Relaxed structures: HfTi7Si7Ge

Hydrostatic pressure was applied to HfTi7Si7Ge. The atoms and the lattice relaxed at each pressure.

HfTi7Si7Ge (Pm), relaxed in PBE (CP2K):
{"group": "Pm", "cell": {"a": 6.633, "b": 3.675, "c": 10.133, "beta": 90.32}, "sites": [["Ge", "1a", 0.8001, 0, 0.2722], ["Hf", "1b", 0.0733, 0.5, 0.7852], ["Si", "1a", 0.2957, 0, 0.1736], ["Si", "1a", 0.3036, 0, 0.6682], ["Si", "1a", 0.7812, 0, 0.7768], ["Si", "1b", 0.2071, 0.5, 0.5236], ["Si", "1b", 0.2071, 0.5, 0.0316], ["Si", "1b", 0.6993, 0.5, 0.9255], ["Si", "1b", 0.7038, 0.5, 0.427], ["Ti", "1a", 0.4231, 0, 0.9147], ["Ti", "1a", 0.4263, 0, 0.4129], ["Ti", "1a", 0.9272, 0, 0.5371], ["Ti", "1a", 0.9282, 0, 0.0318], ["Ti", "1b", 0.0823, 0.5, 0.2861], ["Ti", "1b", 0.5685, 0.5, 0.164], ["Ti", "1b", 0.5731, 0.5, 0.6636]]}

HfTi7Si7Ge (Pm), at 1.5 GPa, relaxed in r2SCAN (VASP):
{"group": "Pm", "cell": {"a": 6.563, "b": 3.652, "c": 10.051, "beta": 90.31}, "sites": [["Ge", "1a", 0.7988, 0, 0.2738], ["Hf", "1b", 0.0735, 0.5, 0.7853], ["Si", "1a", 0.2945, 0, 0.1726], ["Si", "1a", 0.3027, 0, 0.6671], ["Si", "1a", 0.7806, 0, 0.778], ["Si", "1b", 0.2075, 0.5, 0.0323], ["Si", "1b", 0.2086, 0.5, 0.5243], ["Si", "1b", 0.6998, 0.5, 0.9246], ["Si", "1b", 0.7053, 0.5, 0.4256], ["Ti", "1a", 0.4227, 0, 0.9148], ["Ti", "1a", 0.4267, 0, 0.4125], ["Ti", "1a", 0.9276, 0, 0.5371], ["Ti", "1a", 0.9276, 0, 0.0326], ["Ti", "1b", 0.0815, 0.5, 0.2861], ["Ti", "1b", 0.5688, 0.5, 0.1641], ["Ti", "1b", 0.5736, 0.5, 0.6632]]}

HfTi7Si7Ge (Pm), at 1.5 GPa, relaxed in PBEsol (GPAW):
{"group": "Pm", "cell": {"a": 6.513, "b": 3.645, "c": 10.004, "beta": 90.33}, "sites": [["Ge", "1a", 0.799, 0, 0.2726], ["Hf", "1b", 0.0733, 0.5, 0.7847], ["Si", "1a", 0.2947, 0, 0.1739], ["Si", "1a", 0.3038, 0, 0.6678], ["Si", "1a", 0.7799, 0, 0.7771], ["Si", "1b", 0.2075, 0.5, 0.0318], ["Si", "1b", 0.2086, 0.5, 0.5229], ["Si", "1b", 0.6991, 0.5, 0.9258], ["Si", "1b", 0.7056, 0.5, 0.4265], ["Ti", "1a", 0.4224, 0, 0.9152], ["Ti", "1a", 0.4276, 0, 0.413], ["Ti", "1a", 0.9277, 0, 0.0321], ["Ti", "1a", 0.928, 0, 0.5366], ["Ti", "1b", 0.0804, 0.5, 0.2855], ["Ti", "1b", 0.5689, 0.5, 0.1649], ["Ti", "1b", 0.5735, 0.5, 0.6634]]}

HfTi7Si7Ge (Pm), at 1.5 GPa, relaxed in PBE (CP2K):
{"group": "Pm", "cell": {"a": 6.605, "b": 3.664, "c": 10.101, "beta": 90.33}, "sites": [["Ge", "1a", 0.8001, 0, 0.2722], ["Hf", "1b", 0.0734, 0.5, 0.7852], ["Si", "1a", 0.2956, 0, 0.1736], ["Si", "1a", 0.3037, 0, 0.6681], ["Si", "1a", 0.7811, 0, 0.7769], ["Si", "1b", 0.2071, 0.5, 0.0317], ["Si", "1b", 0.2072, 0.5, 0.5236], ["Si", "1b", 0.6992, 0.5, 0.9256], ["Si", "1b", 0.7039, 0.5, 0.427], ["Ti", "1a", 0.4229, 0, 0.9148], ["Ti", "1a", 0.4263, 0, 0.4128], ["Ti", "1a", 0.9272, 0, 0.5371], ["Ti", "1a", 0.928, 0, 0.0319], ["Ti", "1b", 0.0822, 0.5, 0.2861], ["Ti", "1b", 0.5687, 0.5, 0.164], ["Ti", "1b", 0.5733, 0.5, 0.6635]]}

HfTi7Si7Ge (Pm), at 3 GPa, relaxed in r2SCAN (VASP):
{"group": "Pm", "cell": {"a": 6.538, "b": 3.642, "c": 10.023, "beta": 90.31}, "sites": [["Ge", "1a", 0.7988, 0, 0.2738], ["Hf", "1b", 0.0736, 0.5, 0.7853], ["Si", "1a", 0.2945, 0, 0.1726], ["Si", "1a", 0.3028, 0, 0.6671], ["Si", "1a", 0.7805, 0, 0.778], ["Si", "1b", 0.2074, 0.5, 0.0323], ["Si", "1b", 0.2087, 0.5, 0.5242], ["Si", "1b", 0.6997, 0.5, 0.9247], ["Si", "1b", 0.7055, 0.5, 0.4255], ["Ti", "1a", 0.4226, 0, 0.9148], ["Ti", "1a", 0.4268, 0, 0.4125], ["Ti", "1a", 0.9274, 0, 0.0326], ["Ti", "1a", 0.9276, 0, 0.5371], ["Ti", "1b", 0.0815, 0.5, 0.2861], ["Ti", "1b", 0.5689, 0.5, 0.1641], ["Ti", "1b", 0.5738, 0.5, 0.6632]]}

HfTi7Si7Ge (Pm), at 3 GPa, relaxed in PBEsol (GPAW):
{"group": "Pm", "cell": {"a": 6.489, "b": 3.635, "c": 9.977, "beta": 90.34}, "sites": [["Ge", "1a", 0.799, 0, 0.2726], ["Hf", "1b", 0.0734, 0.5, 0.7847], ["Si", "1a", 0.2947, 0, 0.1739], ["Si", "1a", 0.3039, 0, 0.6677], ["Si", "1a", 0.7798, 0, 0.7771], ["Si", "1b", 0.2074, 0.5, 0.0318], ["Si", "1b", 0.2086, 0.5, 0.5229], ["Si", "1b", 0.699, 0.5, 0.9258], ["Si", "1b", 0.7057, 0.5, 0.4265], ["Ti", "1a", 0.4223, 0, 0.9152], ["Ti", "1a", 0.4276, 0, 0.413], ["Ti", "1a", 0.9275, 0, 0.0322], ["Ti", "1a", 0.9279, 0, 0.5366], ["Ti", "1b", 0.0804, 0.5, 0.2855], ["Ti", "1b", 0.5691, 0.5, 0.165], ["Ti", "1b", 0.5736, 0.5, 0.6634]]}

HfTi7Si7Ge (Pm), at 3 GPa, relaxed in PBE (CP2K):
{"group": "Pm", "cell": {"a": 6.579, "b": 3.653, "c": 10.07, "beta": 90.33}, "sites": [["Ge", "1a", 0.8001, 0, 0.2723], ["Hf", "1b", 0.0735, 0.5, 0.7852], ["Si", "1a", 0.2956, 0, 0.1736], ["Si", "1a", 0.3039, 0, 0.6681], ["Si", "1a", 0.7809, 0, 0.7769], ["Si", "1b", 0.207, 0.5, 0.0317], ["Si", "1b", 0.2073, 0.5, 0.5235], ["Si", "1b", 0.6991, 0.5, 0.9255], ["Si", "1b", 0.7041, 0.5, 0.4269], ["Ti", "1a", 0.4228, 0, 0.9148], ["Ti", "1a", 0.4264, 0, 0.4128], ["Ti", "1a", 0.9272, 0, 0.5371], ["Ti", "1a", 0.9277, 0, 0.0319], ["Ti", "1b", 0.0822, 0.5, 0.2861], ["Ti", "1b", 0.5689, 0.5, 0.1641], ["Ti", "1b", 0.5735, 0.5, 0.6634]]}

HfTi7Si7Ge (Pm), at 4.5 GPa, relaxed in r2SCAN (VASP):
{"group": "Pm", "cell": {"a": 6.514, "b": 3.632, "c": 9.996, "beta": 90.32}, "sites": [["Ge", "1a", 0.7987, 0, 0.2738], ["Hf", "1b", 0.0737, 0.5, 0.7852], ["Si", "1a", 0.2945, 0, 0.1726], ["Si", "1a", 0.303, 0, 0.6671], ["Si", "1a", 0.7804, 0, 0.778], ["Si", "1b", 0.2073, 0.5, 0.0323], ["Si", "1b", 0.2088, 0.5, 0.5242], ["Si", "1b", 0.6996, 0.5, 0.9247], ["Si", "1b", 0.7056, 0.5, 0.4255], ["Ti", "1a", 0.4224, 0, 0.9148], ["Ti", "1a", 0.4268, 0, 0.4125], ["Ti", "1a", 0.9272, 0, 0.0327], ["Ti", "1a", 0.9275, 0, 0.5371], ["Ti", "1b", 0.0815, 0.5, 0.2861], ["Ti", "1b", 0.5691, 0.5, 0.1642], ["Ti", "1b", 0.5739, 0.5, 0.6631]]}

HfTi7Si7Ge (Pm), at 4.5 GPa, relaxed in PBEsol (GPAW):
{"group": "Pm", "cell": {"a": 6.465, "b": 3.626, "c": 9.95, "beta": 90.34}, "sites": [["Ge", "1a", 0.799, 0, 0.2726], ["Hf", "1b", 0.0735, 0.5, 0.7847], ["Si", "1a", 0.2947, 0, 0.1739], ["Si", "1a", 0.304, 0, 0.6677], ["Si", "1a", 0.7797, 0, 0.7771], ["Si", "1b", 0.2073, 0.5, 0.0318], ["Si", "1b", 0.2087, 0.5, 0.5228], ["Si", "1b", 0.6989, 0.5, 0.9258], ["Si", "1b", 0.7058, 0.5, 0.4265], ["Ti", "1a", 0.4221, 0, 0.9152], ["Ti", "1a", 0.4276, 0, 0.413], ["Ti", "1a", 0.9273, 0, 0.0322], ["Ti", "1a", 0.9279, 0, 0.5367], ["Ti", "1b", 0.0804, 0.5, 0.2855], ["Ti", "1b", 0.5693, 0.5, 0.165], ["Ti", "1b", 0.5738, 0.5, 0.6633]]}

HfTi7Si7Ge (Pm), at 4.5 GPa, relaxed in PBE (CP2K):
{"group": "Pm", "cell": {"a": 6.554, "b": 3.642, "c": 10.041, "beta": 90.33}, "sites": [["Ge", "1a", 0.8, 0, 0.2723], ["Hf", "1b", 0.0736, 0.5, 0.7851], ["Si", "1a", 0.2956, 0, 0.1736], ["Si", "1a", 0.304, 0, 0.668], ["Si", "1a", 0.7808, 0, 0.7769], ["Si", "1b", 0.2069, 0.5, 0.0317], ["Si", "1b", 0.2073, 0.5, 0.5235], ["Si", "1b", 0.699, 0.5, 0.9256], ["Si", "1b", 0.7042, 0.5, 0.4269], ["Ti", "1a", 0.4226, 0, 0.9148], ["Ti", "1a", 0.4264, 0, 0.4128], ["Ti", "1a", 0.9271, 0, 0.5371], ["Ti", "1a", 0.9275, 0, 0.032], ["Ti", "1b", 0.0821, 0.5, 0.2861], ["Ti", "1b", 0.569, 0.5, 0.1641], ["Ti", "1b", 0.5736, 0.5, 0.6634]]}
